Relaxed structures: FeIr3Zn2

Films of FeIr3Zn2 with (010) faces were cut to different thicknesses. Each has the bulk's composition, and bare surfaces. Indices refer to the conventional cell of the ordered crystal (Cmmm). On the cubic axes of the simpler crystal in which Fe and Zn aren't told apart, (010) is of the type {110}. The in-plane lattice was held at the bulk's, and all atoms relaxed.

The (010) surface of FeIr3Zn2 (Cmmm), 6.3 Å film, spin-polarized, relaxed in PBEsol:
12
Lattice="5.9686 0 0 0 4.2148 0 0 0 17.2749" pbc="T T F"
Zn 2.984 2.107 6.268
Ir 1.471 0 6.623
Ir 4.497 0 6.623
Fe 0 2.107 6.591
Zn 0 0 8.637
Zn 2.984 0 8.637
Ir 1.515 2.107 8.637
Ir 4.453 2.107 8.637
Ir 1.471 0 10.652
Ir 4.497 0 10.652
Fe 0 2.107 10.683
Zn 2.984 2.107 11.007

The (010) surface of FeIr3Zn2 (Cmmm), 6.3 Å film, spin-polarized, relaxed in r2SCAN:
12
Lattice="5.9894 0 0 0 4.2439 0 0 0 17.2749" pbc="T T F"
Zn 2.995 2.122 6.274
Ir 1.493 0 6.613
Ir 4.496 0 6.613
Fe 0 2.122 6.569
Zn 0 0 8.637
Zn 2.995 0 8.637
Ir 1.511 2.122 8.637
Ir 4.478 2.122 8.637
Ir 1.493 0 10.661
Ir 4.496 0 10.661
Fe 0 2.122 10.706
Zn 2.995 2.122 11.001

The (010) surface of FeIr3Zn2 (Cmmm), 12.7 Å film, spin-polarized, relaxed in PBEsol:
24
Lattice="5.9686 0 0 0 4.2148 0 0 0 23.6013" pbc="T T F"
Zn 2.984 2.107 6.244
Fe 0 2.107 6.493
Ir 1.479 0 6.661
Ir 4.49 0 6.661
Ir 1.485 2.107 8.562
Ir 4.483 2.107 8.562
Zn 0 0 8.726
Zn 2.984 0 8.725
Fe 0 2.107 10.647
Zn 2.984 2.107 10.681
Ir 1.453 0 10.828
Ir 4.516 0 10.828
Ir 1.453 2.107 12.773
Ir 4.516 2.107 12.773
Zn 2.984 0 12.92
Fe 0 0 12.954
Zn 0 2.107 14.875
Zn 2.984 2.107 14.876
Ir 1.485 0 15.04
Ir 4.483 0 15.04
Ir 1.479 2.107 16.94
Ir 4.49 2.107 16.94
Fe 0 0 17.108
Zn 2.984 0 17.358

The (010) surface of FeIr3Zn2 (Cmmm), 12.7 Å film, spin-polarized, relaxed in r2SCAN:
24
Lattice="5.9894 0 0 0 4.2439 0 0 0 23.6013" pbc="T T F"
Zn 2.995 2.122 6.256
Fe 0 2.122 6.48
Ir 1.499 0 6.616
Ir 4.49 0 6.616
Ir 1.492 2.122 8.557
Ir 4.497 2.122 8.557
Zn 0 0 8.688
Zn 2.995 0 8.691
Fe 0 2.122 10.674
Zn 2.995 2.122 10.694
Ir 1.473 0 10.795
Ir 4.516 0 10.795
Ir 1.473 2.122 12.806
Ir 4.516 2.122 12.806
Fe 0 0 12.927
Zn 2.995 0 12.907
Zn 0 2.122 14.913
Zn 2.995 2.122 14.911
Ir 1.492 0 15.044
Ir 4.497 0 15.044
Ir 1.499 2.122 16.985
Ir 4.49 2.122 16.985
Fe 0 0 17.121
Zn 2.995 0 17.345

The (010) surface of FeIr3Zn2 (Cmmm), 19.0 Å film, spin-polarized, relaxed in PBEsol:
36
Lattice="5.9686 0 0 0 4.2148 0 0 0 29.9277" pbc="T T F"
Zn 2.984 2.107 6.258
Fe 0 2.107 6.51
Ir 1.481 0 6.652
Ir 4.487 0 6.652
Ir 1.486 2.107 8.583
Ir 4.483 2.107 8.583
Zn 0 0 8.706
Zn 2.984 0 8.705
Fe 0 2.107 10.676
Zn 2.984 2.107 10.714
Ir 1.457 0 10.799
Ir 4.511 0 10.799
Ir 1.451 2.107 12.814
Ir 4.518 2.107 12.814
Fe 0 0 12.895
Zn 2.984 0 12.87
Ir 1.486 0 14.964
Ir 4.483 0 14.964
Zn 0 2.107 14.964
Zn 2.984 2.107 14.964
Fe 0 0 17.032
Zn 2.984 0 17.058
Ir 1.451 2.107 17.114
Ir 4.518 2.107 17.114
Ir 1.457 0 19.128
Ir 4.511 0 19.128
Zn 2.984 2.107 19.213
Fe 0 2.107 19.252
Zn 0 0 21.221
Zn 2.984 0 21.222
Ir 1.486 2.107 21.345
Ir 4.483 2.107 21.345
Ir 1.481 0 23.275
Ir 4.487 0 23.275
Fe 0 2.107 23.418
Zn 2.984 2.107 23.67

The (010) surface of FeIr3Zn2 (Cmmm), 19.0 Å film, spin-polarized, relaxed in r2SCAN:
36
Lattice="5.9894 0 0 0 4.2439 0 0 0 29.9277" pbc="T T F"
Zn 2.995 2.122 6.252
Fe 0 2.122 6.482
Ir 1.497 0 6.581
Ir 4.492 0 6.581
Zn 0 0 8.645
Zn 2.995 0 8.647
Ir 1.494 2.122 8.559
Ir 4.495 2.122 8.559
Ir 1.475 0 10.746
Ir 4.515 0 10.746
Fe 0 2.122 10.68
Zn 2.995 2.122 10.702
Zn 2.995 0 12.848
Ir 1.471 2.122 12.81
Ir 4.518 2.122 12.81
Fe 0 0 12.868
Ir 1.493 0 14.964
Ir 4.497 0 14.964
Zn 0 2.122 14.964
Zn 2.995 2.122 14.964
Fe 0 0 17.059
Zn 2.995 0 17.08
Ir 1.471 2.122 17.118
Ir 4.518 2.122 17.118
Ir 1.475 0 19.182
Ir 4.515 0 19.182
Fe 0 2.122 19.248
Zn 2.995 2.122 19.226
Zn 0 0 21.282
Zn 2.995 0 21.281
Ir 1.494 2.122 21.369
Ir 4.495 2.122 21.369
Ir 1.497 0 23.347
Ir 4.492 0 23.347
Fe 0 2.122 23.446
Zn 2.995 2.122 23.675
